Relaxed structures: B6C

In B6C, one B atom in 48 (next to 1 C) was replaced by Zn, Ga or Ge. All runs used one cell of 56 atoms, in which the atoms and the lattice relaxed.

B6C (R-3m), relaxed in r2SCAN:
{"group": "R-3m", "cell": {"a": 5.542, "c": 12.21}, "sites": [["B", "18h", 0.0133, 0.5067, 0.8075], ["B", "18h", 0.1088, 0.5544, 0.0552], ["C", "6c", 0, 0, 0.1307]]}

B6C (R-3m), relaxed in PBEsol:
{"group": "R-3m", "cell": {"a": 5.537, "c": 12.165}, "sites": [["B", "18h", 0.0135, 0.5067, 0.8073], ["B", "18h", 0.1099, 0.555, 0.0551], ["C", "6c", 0, 0, 0.1303]]}

B6C (R-3m), relaxed in r2SCAN+SOC:
{"group": "R-3m", "cell": {"a": 5.542, "c": 12.21}, "sites": [["B", "18h", 0.0133, 0.5067, 0.8075], ["B", "18h", 0.1088, 0.5544, 0.0552], ["C", "6c", 0, 0, 0.1306]]}

B6C (R-3m), relaxed in HSE06:
{"group": "R-3m", "cell": {"a": 5.527, "c": 12.223}, "sites": [["B", "18h", 0.0118, 0.5059, 0.8078], ["B", "18h", 0.108, 0.554, 0.0553], ["C", "6c", 0, 0, 0.1318]]}

Zn substituting for B (next to 1 C) in B6C (R-3m), 1 in 48, relaxed in r2SCAN:
56
Lattice="-5.5551 -3.1835 4.1038 -5.5752 3.2189 -4.1034 0.0206 -6.4026 -4.1038" pbc="T T T"
C -5.546 -3.189 -6.599
B -6.884 -3.956 -6.486
B -5.551 -1.646 -6.486
B -4.218 -3.955 -6.425
B -2.767 -5.871 -4.752
B -7.381 -4.288 -4.777
B -3.667 -4.274 -4.758
B -1.833 -4.255 -4.752
B -5.511 -1.05 -4.777
B -8.347 -5.832 -4.723
B -9.261 -4.224 -4.743
B -6.507 0.546 -4.743
B -4.657 0.558 -4.723
Zn -7.412 -2.111 -3.922
B -6.3 -3.822 -3.494
B -5.375 -2.22 -3.494
B -8.326 -6.901 -3.39
B -4.535 -3.773 -3.381
B -3.721 1.075 -3.39
C -8.6 -1.426 -2.64
C -5.556 -6.389 -2.46
C -2.78 -1.58 -2.46
B -5.522 -4.858 -2.352
B -4.089 -2.375 -2.352
B -4.21 -7.161 -2.333
B -6.88 -7.149 -2.33
B -1.438 -2.36 -2.333
B -9.728 -2.332 -2.293
B -2.783 -0.054 -2.33
B -8.378 0.004 -2.293
B -2.759 -6.344 -1.751
B -1.419 -4.025 -1.751
B -8.315 -6.29 -1.695
B -9.649 -3.988 -1.742
B -6.956 -3.993 -1.656
B -4.085 -4.032 -1.687
B -5.555 -1.565 -1.656
B -6.905 0.764 -1.742
B -4.244 0.76 -1.695
C -2.759 -4.798 -1.567
C -8.29 -4.712 -1.597
C -5.599 -0.05 -1.597
B -5.502 -4.232 -0.597
B -4.62 -2.705 -0.597
B -6.408 -2.691 -0.545
B -6.464 -6.915 0.685
B -4.624 -6.908 0.693
B -5.553 -5.319 0.711
B -7.405 -2.115 0.718
B -3.705 -2.118 0.711
B -1.864 -2.128 0.693
B -2.778 -0.531 0.685
B -5.576 -4.715 2.447
B -6.894 -2.41 2.411
B -4.239 -2.4 2.447
C -5.568 -3.176 2.566

Zn substituting for B (next to 1 C) in B6C (R-3m), 1 in 48, relaxed in r2SCAN+SOC:
56
Lattice="-5.5545 -3.1827 4.1038 -5.5749 3.2187 -4.1034 0.0209 -6.4016 -4.1038" pbc="T T T"
C -5.545 -3.188 -6.601
B -6.883 -3.955 -6.487
B -5.55 -1.646 -6.487
B -4.217 -3.955 -6.423
B -2.765 -5.87 -4.751
B -7.379 -4.287 -4.778
B -3.665 -4.274 -4.756
B -1.833 -4.255 -4.751
B -5.51 -1.051 -4.778
B -8.345 -5.831 -4.724
B -9.26 -4.223 -4.743
B -6.506 0.546 -4.743
B -4.656 0.558 -4.724
Zn -7.412 -2.111 -3.922
B -6.297 -3.819 -3.496
B -5.374 -2.221 -3.496
B -8.324 -6.9 -3.389
B -4.533 -3.773 -3.381
B -3.72 1.075 -3.389
C -8.6 -1.424 -2.641
C -5.556 -6.386 -2.46
C -2.781 -1.58 -2.46
B -5.522 -4.855 -2.352
B -4.09 -2.375 -2.352
B -4.21 -7.159 -2.332
B -6.878 -7.147 -2.328
B -1.438 -2.359 -2.332
B -9.727 -2.331 -2.293
B -2.783 -0.054 -2.328
B -8.379 0.005 -2.293
B -2.758 -6.344 -1.751
B -1.418 -4.024 -1.751
B -8.313 -6.289 -1.693
B -9.648 -3.987 -1.743
B -6.955 -3.989 -1.658
B -4.084 -4.032 -1.686
B -5.557 -1.566 -1.658
B -6.905 0.765 -1.743
B -4.244 0.759 -1.693
C -2.758 -4.797 -1.567
C -8.29 -4.71 -1.6
C -5.599 -0.05 -1.6
B -5.501 -4.231 -0.597
B -4.62 -2.705 -0.597
B -6.408 -2.69 -0.544
B -6.463 -6.913 0.685
B -4.623 -6.906 0.692
B -5.552 -5.317 0.712
B -7.404 -2.115 0.72
B -3.705 -2.118 0.712
B -1.864 -2.128 0.692
B -2.778 -0.531 0.685
B -5.575 -4.714 2.448
B -6.893 -2.41 2.412
B -4.238 -2.399 2.448
C -5.567 -3.175 2.567

Zn substituting for B (next to 1 C) in B6C (R-3m), 1 in 48, relaxed in HSE06:
56
Lattice="-5.5419 -3.1613 4.1076 -5.57 3.2158 -4.103 0.0331 -6.38 -4.1076" pbc="T T T"
C -5.522 -3.173 -6.588
B -6.864 -3.932 -6.484
B -5.535 -1.631 -6.484
B -4.192 -3.941 -6.419
B -2.746 -5.848 -4.753
B -7.348 -4.264 -4.782
B -3.64 -4.259 -4.755
B -1.817 -4.239 -4.753
B -5.49 -1.046 -4.782
B -8.321 -5.797 -4.725
B -9.234 -4.189 -4.739
B -6.498 0.55 -4.739
B -4.649 0.564 -4.725
Zn -7.393 -2.093 -3.92
B -6.261 -3.795 -3.508
B -5.352 -2.222 -3.508
B -8.295 -6.863 -3.386
B -4.501 -3.762 -3.384
B -3.713 1.073 -3.386
C -8.593 -1.4 -2.653
C -5.532 -6.351 -2.443
C -2.774 -1.575 -2.443
B -6.857 -7.111 -2.322
B -4.187 -7.129 -2.324
B -5.51 -4.818 -2.349
B -4.091 -2.361 -2.349
B -1.428 -2.351 -2.324
B -9.72 -2.301 -2.287
B -8.376 0.027 -2.287
B -2.779 -0.048 -2.322
B -2.739 -6.319 -1.753
B -1.406 -4.009 -1.753
B -8.28 -6.25 -1.695
B -4.077 -4.007 -1.685
B -9.628 -3.949 -1.748
B -6.928 -3.918 -1.681
B -5.58 -1.582 -1.681
B -6.902 0.771 -1.748
B -4.236 0.754 -1.695
C -2.751 -4.772 -1.598
C -8.263 -4.667 -1.619
C -5.598 -0.052 -1.619
B -5.489 -4.208 -0.594
B -4.609 -2.684 -0.594
B -6.397 -2.668 -0.539
B -6.442 -6.88 0.69
B -4.607 -6.87 0.697
B -5.536 -5.286 0.717
B -7.381 -2.099 0.733
B -3.699 -2.104 0.717
B -1.863 -2.117 0.697
B -2.772 -0.523 0.69
B -6.883 -2.387 2.417
B -5.561 -4.692 2.452
B -4.226 -2.38 2.452
C -5.559 -3.152 2.564

Ga substituting for B (next to 1 C) in B6C (R-3m), 1 in 48, relaxed in r2SCAN:
56
Lattice="-5.6061 -3.198 4.0839 -5.6109 3.2394 -4.0571 0.0335 -6.454 -4.0839" pbc="T T T"
C -5.575 -3.216 -6.548
B -6.922 -3.982 -6.423
B -4.229 -3.993 -6.432
B -5.585 -1.666 -6.423
B -3.69 -4.304 -4.754
B -8.402 -5.874 -4.721
B -7.423 -4.323 -4.748
B -9.325 -4.239 -4.708
B -5.54 -1.063 -4.748
B -6.564 0.543 -4.708
B -4.686 0.562 -4.721
B -6.373 -3.945 -3.46
B -5.342 -2.161 -3.46
B -2.77 -6.955 -3.4
B -4.561 -3.801 -3.362
B -0.934 -3.776 -3.4
Ga -7.194 -2.281 -2.643
C -8.744 -1.387 -2.603
C -5.568 -6.453 -2.452
C -2.768 -1.603 -2.452
B -6.922 -7.199 -2.357
B -2.799 -0.058 -2.357
B -4.222 -7.195 -2.331
B -5.538 -4.925 -2.3
B -4.077 -2.394 -2.3
B -1.453 -2.398 -2.331
B -9.866 -2.316 -2.313
B -8.5 0.051 -2.313
B -8.387 -6.358 -1.734
B -2.758 -6.381 -1.706
B -7.004 -4.139 -1.667
B -4.097 -4.069 -1.667
B -1.426 -4.073 -1.706
B -9.725 -4.012 -1.718
B -5.49 -1.517 -1.667
B -6.96 0.776 -1.718
B -4.26 0.79 -1.734
C -8.384 -4.808 -1.585
C -5.6 0.013 -1.585
C -2.757 -4.843 -1.542
B -7.44 -7.491 -0.675
B -2.805 0.537 -0.675
B -5.585 -4.277 -0.63
B -6.489 -2.688 -0.633
B -4.661 -2.677 -0.63
B -4.668 -6.955 0.676
B -5.651 -5.35 0.695
B -9.348 -2.114 0.68
B -7.468 -2.123 0.667
B -3.765 -2.083 0.695
B -1.883 -2.131 0.676
B -8.416 -0.5 0.68
B -5.655 -4.742 2.407
B -6.959 -2.417 2.354
B -4.293 -2.384 2.407
C -5.627 -3.186 2.507

Ga substituting for B (next to 1 C) in B6C (R-3m), 1 in 48, relaxed in r2SCAN+SOC:
56
Lattice="-5.6068 -3.1977 4.0838 -5.6113 3.2397 -4.0562 0.0341 -6.4545 -4.0838" pbc="T T T"
C -5.575 -3.216 -6.547
B -6.922 -3.983 -6.422
B -4.229 -3.993 -6.432
B -5.585 -1.666 -6.422
B -3.69 -4.305 -4.754
B -8.403 -5.874 -4.721
B -7.424 -4.323 -4.748
B -9.326 -4.239 -4.707
B -5.541 -1.061 -4.748
B -6.564 0.544 -4.707
B -4.687 0.562 -4.721
B -6.372 -3.945 -3.46
B -5.342 -2.161 -3.46
B -2.77 -6.956 -3.399
B -4.561 -3.802 -3.362
B -0.933 -3.776 -3.399
Ga -7.194 -2.282 -2.643
C -8.742 -1.387 -2.604
C -5.568 -6.453 -2.451
C -2.768 -1.603 -2.451
B -6.922 -7.199 -2.357
B -2.799 -0.058 -2.357
B -4.222 -7.195 -2.331
B -5.538 -4.924 -2.3
B -4.077 -2.394 -2.3
B -1.453 -2.398 -2.331
B -9.867 -2.315 -2.312
B -8.501 0.05 -2.312
B -8.387 -6.358 -1.734
B -2.758 -6.381 -1.705
B -7.004 -4.139 -1.667
B -4.097 -4.069 -1.666
B -1.425 -4.073 -1.705
B -9.725 -4.011 -1.717
B -5.491 -1.517 -1.667
B -6.962 0.776 -1.717
B -4.26 0.79 -1.734
C -8.384 -4.808 -1.586
C -5.601 0.013 -1.586
C -2.757 -4.843 -1.541
B -7.44 -7.491 -0.675
B -2.805 0.537 -0.675
B -5.586 -4.276 -0.63
B -6.49 -2.688 -0.633
B -4.662 -2.677 -0.63
B -4.668 -6.955 0.676
B -5.651 -5.35 0.696
B -9.349 -2.113 0.68
B -7.47 -2.122 0.667
B -3.765 -2.083 0.696
B -1.884 -2.132 0.676
B -8.417 -0.499 0.68
B -5.655 -4.742 2.407
B -6.96 -2.416 2.354
B -4.294 -2.383 2.407
C -5.627 -3.186 2.507

Ga substituting for B (next to 1 C) in B6C (R-3m), 1 in 48, relaxed in HSE06:
56
Lattice="-5.598 -3.1915 4.093 -5.5931 3.2292 -4.0557 0.0351 -6.4438 -4.093" pbc="T T T"
C -5.556 -3.216 -6.537
B -6.906 -3.987 -6.423
B -4.207 -3.994 -6.434
B -5.563 -1.661 -6.423
B -7.391 -4.33 -4.755
B -3.683 -4.297 -4.755
B -5.509 -1.069 -4.755
B -8.382 -5.873 -4.727
B -4.668 0.56 -4.727
B -6.37 -3.951 -3.451
B -5.326 -2.143 -3.451
B -2.762 -6.947 -3.405
B -4.544 -3.8 -3.356
B -0.928 -3.77 -3.405
Ga -7.175 -2.281 -2.644
C -8.729 -1.384 -2.592
B -6.912 -7.191 -2.351
C -5.554 -6.444 -2.434
C -2.76 -1.604 -2.434
B -2.791 -0.054 -2.351
B -4.205 -7.186 -2.333
B -5.528 -4.914 -2.286
B -4.072 -2.391 -2.286
B -1.442 -2.4 -2.333
B -9.849 -2.318 -2.305
B -8.48 0.054 -2.305
B -8.367 -6.357 -1.734
B -2.75 -6.378 -1.714
B -6.986 -4.123 -1.683
B -4.092 -4.061 -1.663
B -1.414 -4.064 -1.714
B -9.705 -4.003 -1.72
B -5.485 -1.524 -1.683
B -6.949 0.771 -1.72
B -4.241 0.789 -1.734
C -8.363 -4.807 -1.601
C -2.752 -4.835 -1.561
C -5.581 0.011 -1.601
B -7.422 -7.478 -0.672
B -3.708 -7.462 -0.656
B -0.955 -2.693 -0.656
B -2.798 0.531 -0.672
B -5.584 -4.271 -0.628
B -6.485 -2.679 -0.641
B -4.656 -2.664 -0.628
B -4.656 -6.942 0.678
B -5.637 -5.336 0.699
B -9.328 -2.114 0.693
B -7.444 -2.126 0.679
B -3.761 -2.086 0.699
B -1.879 -2.132 0.678
B -8.396 -0.499 0.693
B -5.646 -4.741 2.406
B -6.954 -2.409 2.365
B -4.28 -2.375 2.406
C -5.618 -3.18 2.496

Ge substituting for B (next to 1 C) in B6C (R-3m), 1 in 48, relaxed in r2SCAN:
56
Lattice="-5.6006 -3.2063 4.0893 -5.6094 3.2386 -4.0756 0.0236 -6.4534 -4.0893" pbc="T T T"
C -5.582 -3.217 -6.568
B -6.926 -3.986 -6.447
B -4.237 -3.994 -6.443
B -5.588 -1.668 -6.447
B -7.429 -4.325 -4.778
B -3.701 -4.303 -4.758
B -5.546 -1.063 -4.778
B -8.401 -5.886 -4.744
B -4.68 0.559 -4.744
B -6.414 -3.919 -3.48
B -5.39 -2.146 -3.48
B -2.777 -6.957 -3.408
B -4.59 -3.79 -3.39
B -0.94 -3.776 -3.408
C -8.705 -1.414 -2.588
C -5.574 -6.453 -2.462
Ge -7.16 -2.306 -2.524
C -2.775 -1.606 -2.462
B -6.924 -7.205 -2.352
B -2.799 -0.061 -2.352
B -4.23 -7.199 -2.343
B -5.556 -4.918 -2.323
B -4.096 -2.39 -2.323
B -1.458 -2.397 -2.343
B -9.859 -2.334 -2.348
B -8.485 0.046 -2.348
B -8.392 -6.372 -1.729
B -2.767 -6.381 -1.716
B -7.016 -4.153 -1.678
B -4.108 -4.068 -1.69
B -1.434 -4.073 -1.716
B -9.729 -4.024 -1.742
B -5.488 -1.507 -1.678
B -6.956 0.778 -1.742
B -4.255 0.795 -1.729
C -8.399 -4.831 -1.593
C -2.766 -4.843 -1.563
C -5.593 0.029 -1.593
B -7.443 -7.503 -0.672
B -3.719 -7.492 -0.664
B -0.949 -2.693 -0.664
B -2.801 0.538 -0.672
B -5.584 -4.294 -0.643
B -6.479 -2.699 -0.592
B -4.65 -2.676 -0.643
B -4.666 -6.969 0.667
B -5.648 -5.36 0.685
B -9.343 -2.125 0.679
B -7.457 -2.135 0.691
B -3.759 -2.088 0.685
B -1.875 -2.134 0.667
B -8.408 -0.506 0.679
B -5.644 -4.751 2.386
B -6.951 -2.427 2.368
B -4.284 -2.396 2.386
C -5.616 -3.197 2.501

Ge substituting for B (next to 1 C) in B6C (R-3m), 1 in 48, relaxed in PBEsol:
56
Lattice="-5.5924 -3.2003 4.0745 -5.6022 3.2344 -4.0606 0.0247 -6.4433 -4.0745" pbc="T T T"
C -5.572 -3.212 -6.548
B -6.916 -3.979 -6.425
B -4.23 -3.987 -6.421
B -5.58 -1.665 -6.425
B -7.42 -4.317 -4.758
B -5.539 -1.059 -4.758
B -8.389 -5.871 -4.726
B -3.693 -4.297 -4.742
B -9.311 -4.244 -4.718
B -6.548 0.542 -4.718
B -4.678 0.557 -4.726
B -6.393 -3.915 -3.469
B -5.374 -2.15 -3.469
B -2.772 -6.946 -3.395
B -4.577 -3.787 -3.371
B -0.938 -3.77 -3.395
C -8.706 -1.403 -2.599
C -5.565 -6.442 -2.457
Ge -7.159 -2.296 -2.535
C -2.771 -1.603 -2.457
B -6.913 -7.192 -2.349
B -4.222 -7.184 -2.333
B -5.541 -4.909 -2.311
B -4.087 -2.39 -2.311
B -1.458 -2.395 -2.333
B -9.849 -2.333 -2.339
B -2.796 -0.06 -2.349
B -8.472 0.052 -2.339
B -8.379 -6.36 -1.721
B -2.759 -6.371 -1.705
B -7.002 -4.145 -1.673
B -4.101 -4.061 -1.673
B -1.43 -4.069 -1.705
B -9.713 -4.016 -1.733
B -5.479 -1.507 -1.673
B -6.947 0.776 -1.733
B -4.249 0.792 -1.721
C -8.385 -4.82 -1.585
C -5.586 0.028 -1.585
C -2.761 -4.835 -1.545
B -7.433 -7.491 -0.671
B -2.797 0.539 -0.671
B -5.576 -4.283 -0.638
B -6.469 -2.694 -0.596
B -4.647 -2.673 -0.638
B -4.663 -6.955 0.664
B -5.644 -5.353 0.683
B -9.328 -2.119 0.676
B -7.451 -2.127 0.682
B -3.754 -2.079 0.683
B -1.877 -2.128 0.664
B -8.397 -0.506 0.676
B -5.637 -4.743 2.382
B -6.94 -2.422 2.357
B -4.278 -2.39 2.382
C -5.607 -3.192 2.492

Ge substituting for B (next to 1 C) in B6C (R-3m), 1 in 48, relaxed in r2SCAN+SOC:
56
Lattice="-5.6002 -3.2061 4.0887 -5.6092 3.2385 -4.0751 0.0236 -6.453 -4.0887" pbc="T T T"
C -5.58 -3.218 -6.568
B -6.926 -3.985 -6.446
B -4.236 -3.994 -6.442
B -5.588 -1.668 -6.446
B -7.429 -4.325 -4.777
B -3.701 -4.303 -4.758
B -5.546 -1.063 -4.777
B -8.401 -5.885 -4.744
B -4.68 0.559 -4.744
B -6.413 -3.918 -3.479
B -5.39 -2.146 -3.479
B -2.777 -6.957 -3.407
B -4.589 -3.79 -3.39
B -0.941 -3.776 -3.407
C -8.705 -1.413 -2.59
C -5.574 -6.453 -2.462
Ge -7.16 -2.305 -2.524
C -2.776 -1.605 -2.462
B -6.924 -7.205 -2.352
B -2.799 -0.06 -2.352
B -4.231 -7.198 -2.342
B -5.555 -4.917 -2.322
B -4.096 -2.39 -2.322
B -1.459 -2.396 -2.342
B -9.859 -2.335 -2.348
B -8.484 0.046 -2.348
B -8.392 -6.372 -1.728
B -2.767 -6.381 -1.715
B -7.015 -4.153 -1.678
B -4.108 -4.068 -1.689
B -1.434 -4.073 -1.715
B -9.728 -4.024 -1.742
B -5.488 -1.508 -1.678
B -6.956 0.778 -1.742
B -4.254 0.794 -1.728
C -8.398 -4.83 -1.592
C -2.766 -4.842 -1.565
C -5.593 0.029 -1.592
B -7.443 -7.502 -0.672
B -3.719 -7.491 -0.663
B -0.949 -2.693 -0.663
B -2.801 0.538 -0.672
B -5.584 -4.294 -0.642
B -6.478 -2.7 -0.592
B -4.65 -2.677 -0.642
B -4.667 -6.968 0.667
B -5.648 -5.36 0.685
B -9.342 -2.125 0.678
B -7.457 -2.134 0.69
B -3.759 -2.087 0.685
B -1.875 -2.134 0.667
B -8.407 -0.506 0.678
B -5.644 -4.751 2.386
B -6.951 -2.426 2.368
B -4.284 -2.396 2.386
C -5.615 -3.197 2.498

Ge substituting for B (next to 1 C) in B6C (R-3m), 1 in 48, relaxed in HSE06:
56
Lattice="-5.5885 -3.1985 4.0845 -5.5991 3.2327 -4.0718 0.0243 -6.4391 -4.0845" pbc="T T T"
C -5.568 -3.211 -6.55
B -6.915 -3.979 -6.437
B -4.221 -3.988 -6.433
B -5.576 -1.659 -6.437
B -7.414 -4.316 -4.772
B -3.689 -4.295 -4.751
B -5.534 -1.059 -4.772
B -8.384 -5.87 -4.74
B -9.306 -4.243 -4.732
B -6.543 0.543 -4.732
B -4.673 0.558 -4.74
B -6.397 -3.903 -3.477
B -5.383 -2.147 -3.477
B -2.77 -6.942 -3.404
B -4.578 -3.782 -3.387
B -0.937 -3.768 -3.404
C -8.698 -1.403 -2.578
Ge -7.15 -2.297 -2.519
C -5.562 -6.437 -2.449
C -2.771 -1.602 -2.449
B -6.913 -7.191 -2.347
B -4.216 -7.181 -2.336
B -5.542 -4.9 -2.318
B -4.092 -2.388 -2.318
B -1.453 -2.396 -2.336
B -9.847 -2.33 -2.346
B -2.793 -0.055 -2.347
B -8.47 0.055 -2.346
B -8.372 -6.364 -1.729
B -2.758 -6.371 -1.715
B -6.996 -4.139 -1.683
B -4.103 -4.056 -1.688
B -1.426 -4.063 -1.715
B -9.712 -4.011 -1.744
B -5.478 -1.51 -1.683
B -6.946 0.779 -1.744
B -4.239 0.795 -1.729
C -8.38 -4.821 -1.604
C -2.76 -4.832 -1.572
C -5.579 0.031 -1.604
B -7.428 -7.487 -0.67
B -2.794 0.539 -0.67
B -5.573 -4.282 -0.641
B -6.465 -2.693 -0.594
B -4.643 -2.67 -0.641
B -4.659 -6.951 0.665
B -5.639 -5.35 0.684
B -9.32 -2.119 0.676
B -7.443 -2.128 0.689
B -3.751 -2.079 0.684
B -1.874 -2.127 0.665
B -8.389 -0.506 0.676
B -5.635 -4.745 2.38
B -6.941 -2.418 2.362
B -4.272 -2.385 2.38
C -5.604 -3.19 2.486
